Relaxed structures: TiNi2

In TiNi2, a fraction x of the Ti atoms was replaced by Zr. Every composition used one cell of 12 atoms with 4 of these sites, and the atoms and the lattice relaxed.

TiNi2 (Fmmm), relaxed in r2SCAN (VASP):
{"group": "Fmmm", "cell": {"a": 4.299, "b": 4.3, "c": 7.911}, "sites": [["Ni", "8i", 0, 0, 0.3362], ["Ti", "4a", 0, 0, 0]]}

TiNi2 (Fmmm), relaxed in PBEsol (VASP):
{"group": "Fmmm", "cell": {"a": 4.28, "b": 4.282, "c": 7.846}, "sites": [["Ni", "8i", 0, 0, 0.3362], ["Ti", "4a", 0, 0, 0]]}

ZrTi3Ni8 (Immm), unstable to distortion according to a learned potential, relaxed in PBEsol (VASP):
{"group": "Immm", "cell": {"a": 4.354, "b": 7.88, "c": 8.729}, "sites": [["Ni", "4g", 0, 0.3397, 0], ["Ni", "4h", 0, 0.3325, 0.5], ["Ni", "8l", 0, 0.167, 0.2591], ["Ti", "2c", 0, 0, 0.5], ["Ti", "4j", 0, 0.5, 0.2461], ["Zr", "2a", 0, 0, 0]]}

ZrTiNi4 (Cmmm), relaxed in PBEsol (VASP):
{"group": "Cmmm", "cell": {"a": 4.442, "b": 7.93, "c": 4.419}, "sites": [["Ni", "4i", 0, 0.337, 0], ["Ni", "4j", 0, 0.1718, 0.5], ["Ti", "2c", 0, 0.5, 0.5], ["Zr", "2a", 0, 0, 0]]}

Zr3TiNi8 (Immm), unstable to distortion according to a learned potential, relaxed in PBEsol (VASP):
{"group": "Immm", "cell": {"a": 4.494, "b": 7.976, "c": 9.008}, "sites": [["Ni", "4g", 0, 0.1664, 0], ["Ni", "4h", 0, 0.1738, 0.5], ["Ni", "8l", 0, 0.3347, 0.2602], ["Ti", "2b", 0, 0.5, 0.5], ["Zr", "2d", 0, 0.5, 0], ["Zr", "4i", 0, 0, 0.2468]]}

ZrNi2 (I4/mmm), relaxed in r2SCAN (VASP):
{"group": "I4/mmm", "cell": {"a": 3.245, "c": 8.09}, "sites": [["Ni", "4e", 0, 0, 0.3317], ["Zr", "2a", 0, 0, 0]]}

ZrNi2 (started in I4/mmm), relaxed in PBEsol (VASP):
{"group": "Fmmm", "cell": {"a": 4.561, "b": 4.563, "c": 8.033}, "sites": [["Ni", "8i", 0, 0, 0.3316], ["Zr", "4a", 0, 0, 0]]}
